In2Ga2P3Sb (Cm)

The starting structure is that of GaP (F-43m), with 1/4 of the P replaced by Sb and 1/2 of the Ga replaced by In in one ordered arrangement.

Method
Structure relaxed by PBEsol in a DFT program. Also run on that structure: r2SCAN. Relaxed separately: the machine-learned potential PET-OMat-S.

Computing times, on virtual CPUs of a shared Intel Xeon (Granite Rapids) server
Method | k-points | One run
PBEsol | 9×9×5 | 4.2 min on 2 CPUs
r2SCAN | 9×9×5 | 3.5 min on 2 CPUs
PET-OMat-S | n/a | under 1 s on 1 CPU
One run is the wall time to compute the 8-atom cell from scratch, at fixed geometry with those k-points, plus any analysis of its bands, orbitals and charges, which differs between methods.

The formation energy's elemental references include orthorhombic P.

Structure
data_In2Ga2P3Sb
_symmetry_space_group_name_H-M 'Cm'
_symmetry_Int_Tables_number 8
_cell_length_a 13.704
_cell_length_b 4.088
_cell_length_c 7.146
_cell_angle_alpha 90
_cell_angle_beta 100.1
_cell_angle_gamma 90
loop_
_atom_site_label
_atom_site_fract_x
_atom_site_fract_y
_atom_site_fract_z
P1 0.197 0 0.0817
P2 0.9305 0 0.3162
P3 0.4441 0 0.8047
Ga1 0.4825 0 0.4912
Ga2 0.7555 0 0.2383
In1 0.007 0 0.0055
In2 0.2571 0 0.77
Sb1 0.6763 0 0.5424

Ga has 3 P at 2.36 to 2.44 and 1 Sb at 2.59 to 2.62 Å.

Properties
Property | PBEsol | PET-OMat-S | r2SCAN
Band gap (eV) | 0.00 | n/a | 0.18
Formation energy (eV/atom) | −0.194 | −0.215 | n/a
Volume per atom (Å³) | 24.63 | 25.73 | n/a
Bulk modulus (GPa) | n/a | 56 | n/a
Highest TO phonon at Γ (cm⁻¹) | 346 | 331 | n/a

It has no band gap in PBEsol. The tight-binding model GFN1-xTB has no result, as it failed a test of convergence.

Stability
At 0 K, PBEsol finds no imaginary vibration at the zone centre.